Computed properties of Pt5In3 (Pbam)

Pt5In3 was derived from Pt5Al3 (Pbam) by replacing Al by Ga, then replacing Ga by In.

Method
We optimised the atoms and lattice with plane-wave r2SCAN in our DFT code, keeping the symmetry. For comparison we relaxed it with the hybrid HSE06 (our DFT code), PBEsol (our DFT code) and the machine-learned potential PET-OMat-S.

Computing times, on virtual CPUs of a shared AMD EPYC server
Method | k-points | One run
r2SCAN (our DFT code) | 6×3×8 | 1.7 min on 2 CPUs
PBEsol (our DFT code) | 6×3×8 | 80 s on 1 CPU
r2SCAN+rVV10 (VASP) | 6×3×8 | not given
HSE06 (our DFT code) | 6×3×8 | 94 s on 12 CPUs
PET-OMat-S | n/a | under 1 s on 1 CPU
One run is the wall time to compute the 16-atom cell from scratch, at fixed geometry with those k-points, plus any analysis of its bands, orbitals and charges, which differs between methods.

HSE06 tends to make a metal's bands too wide and its moments too large, so a GGA is often nearer to measurement. The density of states is a broadened average over interpolated bands, and can be 20% or more from the value at the Fermi level itself.

Structure
Orthorhombic, Pbam (No. 55), with a = 5.737 Å, b = 11.411 Å, c = 4.131 Å
In 2c (0, 1/2, 0), 4h (0.297, 0.3593, 1/2)
Pt 2a (0, 0, 0), 4g (0.035, 0.2580, 0), 4h (0.273, 0.1125, 1/2)

Properties
Property | r2SCAN | HSE06 | PBEsol | PET-OMat-S
Formation energy (eV/atom) | −0.499 | −0.608 | −0.423 | −0.418
Volume per atom (Å³) | 16.90 | 16.83 | 16.62 | 17.36
Bulk modulus (GPa) | 183 | n/a | 191 | 160
Density of states within 0.4 eV of E_F (states/eV per atom) | 0.31 | 0.26 | 0.32 | n/a
Shear modulus (GPa) | 44 | n/a | 48 | 47
Debye temperature from elasticity (K) | 216 | n/a | 225 | 224

It has no band gap in r2SCAN. It has none in HSE06 either.

Stability
At 0 K, PBEsol finds no imaginary vibration at the zone centre.